Computed properties of K2LuAgI6 (Fm-3m)

K2LuAgI6 was built from K2YCuI6 (Fm-3m) by replacing Y by Lu, then replacing Cu by Ag.

Method
Structure relaxed by PBEsol in the program VASP. Relaxed separately: the machine-learned potential PET-OMat-S.

Computing times, on virtual CPUs of a shared server
Method | k-points | One run
PBEsol (VASP) | 4×4×4 | 3.2 min on 1 CPU
PET-OMat-S | n/a | under 1 s on 1 CPU
One run is the wall time to compute the 10-atom cell from scratch, at fixed geometry with those k-points, plus any analysis of its bands, orbitals and charges, which differs between methods.

A machine-learned potential finds that this structure, once disturbed, distorts and gains at least 39 meV per atom. Spin-orbit coupling is left out of the properties listed below, though the crystal holds I. The formation energy's elemental references include the I2 molecule.

Structure
data_K2LuAgI6
_symmetry_space_group_name_H-M 'Fm-3m'
_symmetry_Int_Tables_number 225
_cell_length_a 11.72
_cell_length_b 11.72
_cell_length_c 11.72
_cell_angle_alpha 90
_cell_angle_beta 90
_cell_angle_gamma 90
loop_
_atom_site_label
_atom_site_fract_x
_atom_site_fract_y
_atom_site_fract_z
K1 0.25 0.25 0.25
Ag1 0 0 0
Lu1 0 0 0.5
I1 0 0 0.2505

Lu has 6 I at 2.92 Å; Ag has 6 I at 2.94 Å.

Properties
Band gap (eV): PBEsol gives 2.02
Formation energy (eV/atom): PBEsol gives −1.287, PET-OMat-S gives −1.246
Volume per atom (Å³): PBEsol gives 40.25, PET-OMat-S gives 43.21
Harmonic-mean electron mass (m_e): PBEsol gives 0.222
Harmonic-mean hole mass (m_e): PBEsol gives 0.46

In PBEsol the gap is indirect; the valence edge is mainly I p and Ag d.

Stability
At 0 K, PET-OMat-S finds it unstable, with imaginary vibration at the zone centre (down to 34i cm⁻¹).